Relaxed structures: MgAg2SnSSe3

In MgAg2SnSSe3, every Ag atom was replaced by Li, Na, Cu or Au. Each began in the structure of MgAg2SnSSe3, and the atoms and the lattice relaxed within its symmetry.

MgAg2SnSSe3 (Cm), relaxed in r2SCAN (our DFT code):
{"group": "Cm", "cell": {"a": 8.246, "b": 8.343, "c": 7.402, "beta": 123.76}, "sites": [["Ag", "4b", 0.4981, 0.2662, 0.0003], ["Mg", "2a", 0.0149, 0.5, 0.5209], ["S", "2a", 0.3751, 0.5, 0.7411], ["Se", "2a", 0.3749, 0, 0.7619], ["Se", "4b", 0.3838, 0.2511, 0.2711], ["Sn", "2a", 0.0026, 0, 0.5118]]}

MgAg2SnSSe3 (Cm), relaxed in optB88-vdW (VASP):
{"group": "Cm", "cell": {"a": 8.294, "b": 8.401, "c": 7.433, "beta": 123.8}, "sites": [["Ag", "4b", 0.4967, 0.2663, 0.9999], ["Mg", "2a", 0.0164, 0.5, 0.5218], ["S", "2a", 0.3747, 0.5, 0.7432], ["Se", "2a", 0.3794, 0, 0.7649], ["Se", "4b", 0.3821, 0.2484, 0.2688], ["Sn", "2a", 0.0033, 0, 0.5112]]}

MgAg2SnSSe3 (Cm), relaxed in BEEF-vdW (VASP):
{"group": "Cm", "cell": {"a": 8.36, "b": 8.468, "c": 7.554, "beta": 123.46}, "sites": [["Ag", "4b", 0.4971, 0.2659, 0.0002], ["Mg", "2a", 0.0164, 0.5, 0.5209], ["S", "2a", 0.3733, 0.5, 0.7387], ["Se", "2a", 0.3754, 0, 0.7595], ["Se", "4b", 0.3845, 0.25, 0.2735], ["Sn", "2a", 0.0028, 0, 0.512]]}

MgAg2SnSSe3 (Cm), relaxed in r2SCAN+SOC (our DFT code):
{"group": "Cm", "cell": {"a": 8.246, "b": 8.344, "c": 7.399, "beta": 123.77}, "sites": [["Ag", "4b", 0.498, 0.2662, 0.0002], ["Mg", "2a", 0.015, 0.5, 0.5209], ["S", "2a", 0.3752, 0.5, 0.7413], ["Se", "2a", 0.375, 0, 0.7621], ["Se", "4b", 0.3838, 0.2511, 0.271], ["Sn", "2a", 0.0026, 0, 0.5117]]}

MgAg2SnSSe3 (Cm), relaxed in ωB97X (VASP):
{"group": "Cm", "cell": {"a": 8.284, "b": 8.374, "c": 7.479, "beta": 123.53}, "sites": [["Ag", "4b", 0.4981, 0.2633, 0.0012], ["Mg", "2a", 0.0162, 0.5, 0.52], ["S", "2a", 0.3743, 0.5, 0.7348], ["Se", "2a", 0.3682, 0, 0.7517], ["Se", "4b", 0.3874, 0.2534, 0.2787], ["Sn", "2a", 0.0017, 0, 0.5122]]}

MgLi2SnSSe3 (Cm), relaxed in PBEsol (our DFT code):
{"group": "Cm", "cell": {"a": 8.108, "b": 8.179, "c": 7.099, "beta": 124.58}, "sites": [["Li", "4b", 0.4995, 0.2637, 0.0008], ["Mg", "2a", 0.0149, 0.5, 0.521], ["S", "2a", 0.3837, 0.5, 0.7593], ["Se", "2a", 0.3818, 0, 0.7791], ["Se", "4b", 0.3754, 0.2511, 0.2529], ["Sn", "2a", 0.0012, 0, 0.5117]]}

MgLi2SnSSe3 (Cm), relaxed in BEEF-vdW (VASP):
{"group": "Cm", "cell": {"a": 8.22, "b": 8.293, "c": 7.21, "beta": 124.52}, "sites": [["Li", "4b", 0.4984, 0.2637, 0.0005], ["Mg", "2a", 0.0162, 0.5, 0.5206], ["S", "2a", 0.3831, 0.5, 0.7592], ["Se", "2a", 0.383, 0, 0.7775], ["Se", "4b", 0.3753, 0.2504, 0.2539], ["Sn", "2a", 0.0016, 0, 0.5125]]}

MgLi2SnSSe3 (Cm), relaxed in HSE06 (our DFT code):
{"group": "Cm", "cell": {"a": 8.133, "b": 8.205, "c": 7.16, "beta": 124.37}, "sites": [["Li", "4b", 0.4992, 0.263, 0.0011], ["Mg", "2a", 0.0152, 0.5, 0.52], ["S", "2a", 0.3829, 0.5, 0.7559], ["Se", "2a", 0.3789, 0, 0.7734], ["Se", "4b", 0.3771, 0.2524, 0.2573], ["Sn", "2a", 0.0014, 0, 0.5123]]}

MgNa2SnSSe3 (Cm), relaxed in r2SCAN (our DFT code):
{"group": "Cm", "cell": {"a": 8.182, "b": 8.294, "c": 7.893, "beta": 120.61}, "sites": [["Mg", "2a", 0.0133, 0.5, 0.5175], ["Na", "4b", 0.0024, 0.237, 0.0025], ["S", "2a", 0.3637, 0.5, 0.7219], ["Se", "2a", 0.3594, 0, 0.7379], ["Se", "4b", 0.395, 0.2529, 0.2921], ["Sn", "2a", 0.0002, 0, 0.512]]}

MgNa2SnSSe3 (Cm), relaxed in BEEF-vdW (VASP):
{"group": "Cm", "cell": {"a": 8.305, "b": 8.425, "c": 7.986, "beta": 121.02}, "sites": [["Mg", "2a", 0.0155, 0.5, 0.518], ["Na", "4b", 0.4997, 0.2635, 0.0023], ["S", "2a", 0.3654, 0.5, 0.7229], ["Se", "2a", 0.3632, 0, 0.7392], ["Se", "4b", 0.3934, 0.2518, 0.2909], ["Sn", "2a", 0.0009, 0, 0.5121]]}

MgCu2SnSSe3 (Cm), relaxed in PBEsol (our DFT code):
{"group": "Cm", "cell": {"a": 8.062, "b": 8.059, "c": 6.882, "beta": 125.65}, "sites": [["Cu", "4b", 0.4986, 0.264, 0.999], ["Mg", "2a", 0.0179, 0.5, 0.5247], ["S", "2a", 0.3934, 0.5, 0.7843], ["Se", "2a", 0.3932, 0, 0.7957], ["Se", "4b", 0.3647, 0.2474, 0.2317], ["Sn", "2a", 0.0002, 0, 0.5124]]}

MgCu2SnSSe3 (Cm), relaxed in BEEF-vdW (VASP):
{"group": "Cm", "cell": {"a": 8.222, "b": 8.25, "c": 7.057, "beta": 125.45}, "sites": [["Cu", "4b", 0.4978, 0.2653, 0.9986], ["Mg", "2a", 0.0176, 0.5, 0.5239], ["S", "2a", 0.3886, 0.5, 0.7762], ["Se", "2a", 0.3918, 0, 0.7898], ["Se", "4b", 0.3683, 0.2469, 0.2394], ["Sn", "2a", 0.0011, 0, 0.5126]]}

MgCu2SnSSe3 (Cm), relaxed in HSE06 (our DFT code):
{"group": "Cm", "cell": {"a": 8.125, "b": 8.15, "c": 6.951, "beta": 125.55}, "sites": [["Cu", "4b", 0.4984, 0.2638, 0.9995], ["Mg", "2a", 0.0173, 0.5, 0.5233], ["S", "2a", 0.3904, 0.5, 0.773], ["Se", "2a", 0.3867, 0, 0.7862], ["Se", "4b", 0.3695, 0.2501, 0.2423], ["Sn", "2a", 0.001, 0, 0.5123]]}

MgAu2SnSSe3 (Cm), unstable to distortion according to a learned potential, relaxed in PBEsol (our DFT code):
{"group": "Cm", "cell": {"a": 8.337, "b": 8.391, "c": 7.128, "beta": 125.72}, "sites": [["Au", "4b", 0.0322, 0.2325, 0.9829], ["Mg", "2a", 0.4798, 0.5, 0.5298], ["S", "2a", 0.3534, 0.5, 0.7662], ["Se", "2a", 0.3682, 0, 0.7762], ["Se", "4b", 0.3982, 0.2521, 0.2639], ["Sn", "2a", 0.4849, 0, 0.5126]]}

MgAu2SnSSe3 (Cm), unstable to distortion according to a learned potential, relaxed in optB88-vdW (VASP):
{"group": "Cm", "cell": {"a": 8.395, "b": 8.416, "c": 7.295, "beta": 125.04}, "sites": [["Au", "4b", 0.043, 0.225, 0.9821], ["Mg", "2a", 0.4761, 0.5, 0.5291], ["S", "2a", 0.3442, 0.5, 0.7544], ["Se", "2a", 0.3609, 0, 0.7764], ["Se", "4b", 0.4022, 0.2537, 0.2706], ["Sn", "2a", 0.4757, 0, 0.5132]]}

MgAu2SnSSe3 (Cm), unstable to distortion according to a learned potential, relaxed in BEEF-vdW (VASP):
{"group": "Cm", "cell": {"a": 8.424, "b": 8.444, "c": 7.449, "beta": 123.17}, "sites": [["Au", "4b", 0.4368, 0.3036, 0.9892], ["Mg", "2a", 0.0465, 0.5, 0.5261], ["S", "2a", 0.3972, 0.5, 0.7312], ["Se", "2a", 0.41, 0, 0.7735], ["Se", "4b", 0.3782, 0.2493, 0.2779], ["Sn", "2a", 0.0477, 0, 0.5136]]}

MgAu2SnSSe3 (Cm), unstable to distortion according to a learned potential, relaxed in r2SCAN+SOC (our DFT code):
{"group": "Cm", "cell": {"a": 8.349, "b": 8.384, "c": 7.211, "beta": 124.93}, "sites": [["Au", "4b", 0.4396, 0.2745, 0.9782], ["Mg", "2a", 0.0515, 0.5, 0.5324], ["S", "2a", 0.41, 0.5, 0.7567], ["Se", "2a", 0.4078, 0, 0.7757], ["Se", "4b", 0.3747, 0.2481, 0.2722], ["Sn", "2a", 0.0337, 0, 0.5131]]}

MgAu2SnSSe3 (Cm), unstable to distortion according to a learned potential, relaxed in HSE06 (our DFT code):
{"group": "Cm", "cell": {"a": 8.312, "b": 8.404, "c": 7.236, "beta": 124.21}, "sites": [["Au", "4b", 0.447, 0.2696, 0.9806], ["Mg", "2a", 0.0469, 0.5, 0.5276], ["S", "2a", 0.405, 0.5, 0.7548], ["Se", "2a", 0.3999, 0, 0.7697], ["Se", "4b", 0.3784, 0.2506, 0.2756], ["Sn", "2a", 0.0289, 0, 0.5139]]}

MgAu2SnSSe3 (Cm), unstable to distortion according to a learned potential, relaxed in ωB97X (VASP):
{"group": "Cm", "cell": {"a": 8.276, "b": 8.411, "c": 7.3, "beta": 121.74}, "sites": [["Au", "4b", 0.4366, 0.271, 0.9748], ["Mg", "2a", 0.048, 0.5, 0.5249], ["S", "2a", 0.398, 0.5, 0.745], ["Se", "2a", 0.3919, 0, 0.7619], ["Se", "4b", 0.3935, 0.2525, 0.2905], ["Sn", "2a", 0.0332, 0, 0.516]]}

MgNa2SnSSe3 (Cm), held on the lattice of MgAg2SnSSe3, relaxed in r2SCAN (our DFT code):
{"group": "Cm", "cell": {"a": 8.246, "b": 8.343, "c": 7.403, "beta": 123.76}, "sites": [["Mg", "2a", 0.0124, 0.5, 0.5193], ["Na", "4b", 0.0006, 0.2351, 0.0017], ["S", "2a", 0.3666, 0.5, 0.7268], ["Se", "2a", 0.368, 0, 0.7507], ["Se", "4b", 0.391, 0.2514, 0.2834], ["Sn", "2a", 0.0011, 0, 0.5115]]}

MgNa2SnSSe3 (Cm), held on the lattice of MgAg2SnSSe3, relaxed in PBEsol (our DFT code):
{"group": "Cm", "cell": {"a": 8.252, "b": 8.343, "c": 7.269, "beta": 124.45}, "sites": [["Mg", "2a", 0.0049, 0.5, 0.522], ["Na", "4b", 0.0068, 0.232, 0.0007], ["S", "2a", 0.3594, 0.5, 0.7239], ["Se", "2a", 0.3656, 0, 0.7595], ["Se", "4b", 0.3957, 0.2502, 0.2809], ["Sn", "2a", 0.4964, 0.5, 0.5099]]}

MgNa2SnSSe3 (Cm), held on the lattice of MgAg2SnSSe3, relaxed in BEEF-vdW (VASP):
{"group": "Cm", "cell": {"a": 8.36, "b": 8.469, "c": 7.554, "beta": 123.46}, "sites": [["Mg", "2a", 0.0135, 0.5, 0.5194], ["Na", "4b", 0.0003, 0.235, 0.0011], ["S", "2a", 0.366, 0.5, 0.7268], ["Se", "2a", 0.3681, 0, 0.7497], ["Se", "4b", 0.3912, 0.2509, 0.2842], ["Sn", "2a", 0.0007, 0, 0.512]]}

MgNa2SnSSe3 (Cm), held on the lattice of MgAg2SnSSe3, relaxed in HSE06 (our DFT code):
{"group": "Cm", "cell": {"a": 8.267, "b": 8.361, "c": 7.423, "beta": 123.7}, "sites": [["Mg", "2a", 0.013, 0.5, 0.5192], ["Na", "4b", 0.0004, 0.2353, 0.0017], ["S", "2a", 0.3669, 0.5, 0.726], ["Se", "2a", 0.3663, 0, 0.7485], ["Se", "4b", 0.3915, 0.2521, 0.2849], ["Sn", "2a", 0.0011, 0, 0.5118]]}
